Eu3Sm2Sn2Ge8 (P-3m1)

The starting structure is that of Sr2Eu3Ge10 (P-3m1), with the Ge on one of its sites replaced by Sn, and Sr replaced by Sm.

Method
VASP relaxed the atoms and the lattice in PBE+U, with PBE PAW potentials (Ge_d, Sn_d, Sm_3, Eu), a 520 eV cutoff, Gaussian smearing of 0.1 eV, U = 6 eV on Eu f and 7×7×1 k-points along the computed cell's own vectors. The spins are collinear and spin–orbit coupling is left out, so no moment has an orbital part. An atom's moment is the part within a sphere round it, so the atoms' moments needn't add up to the cell's. In a test, a search of spin orders like the one below ended with antiparallel spins for three in four known antiferromagnets, and with parallel ones for seven in eight ferromagnets.

Computing times, on virtual CPUs of a shared server
Method | k-points | Work | Runs | Total CPU time
PBE+U (VASP) | 7×7×1 | 1 cell of 15 atoms, relaxed | 10 | 21 h
A total includes any relaxation, mostly from another method's geometry, and further runs for band edges, spin states, other properties or references, whose cells and meshes can differ.

The 4f electrons of Sm are frozen in the core, as in Sm³⁺, so no computed moment includes theirs. By Hund's rules the free ion has 0.71 μB, from spin and orbit together, and a crystal's field can lower that. The PBE+U formation energy is against the pure elements, each relaxed by the same method, and has no fitted corrections. In a test on known compounds, such values lay typically 0.05 eV per atom from measured enthalpies, and over 0.18 in one case of ten. It doesn't show whether the crystal is stable against other compounds.

Results
Property | Method and value
Net spin moment of the 15-atom cell, without the 4f electrons of Sm | PBE+U gives 7.03 μB
Formation energy | PBE+U gives −0.508 eV/atom
Volume | PBE+U gives 25.91 Å³ per atom

In PBE+U the state given has antiparallel spins that don't cancel, and no gap or one of under 0.1 eV. Its spins started with sizes of 7 μB on Eu. The crystal was first relaxed from a start with parallel spins, and one other pattern of signs was then tried at that geometry. That lay 4 meV per atom of Eu below the first state, so it was relaxed in its turn and is the one given. The first had parallel spins, with a net moment of 21.15 μB for this cell. So small a difference leaves the true order open. The relaxation kept the symmetry of the atoms and their starting spins. Any distortions of under 0.02 Å were then averaged out.

Structure
The crystal is trigonal (P-3m1). Its 15-atom cell in fractional coordinates:
a, b, c = 4.295, 4.295, 24.332 Å; α, β, γ = 90°, 90°, 120°
Ge 0.3333 0.6667 0.6184
Ge 0.3333 0.6667 0.4192
Ge 0.3333 0.6667 0.0084
Ge 0.3333 0.6667 0.8427
Ge 0.6667 0.3333 0.5808
Ge 0.6667 0.3333 0.3816
Ge 0.6667 0.3333 0.1573
Ge 0.6667 0.3333 0.9916
Sn 0.3333 0.6667 0.2068
Sn 0.6667 0.3333 0.7932
Sm 0 0 0.0822
Sm 0 0 0.9178
Eu 0 0 0.6957
Eu 0 0 0.5
Eu 0 0 0.3043

Spin moments in μB, without the 4f electrons of Sm, in the same order of atoms:
PBE+U: −0.02 0.02 0.00 −0.01 −0.02 −0.02 0.01 0.00 0.00 0.00 0.01 −0.01 6.75 6.74 −6.76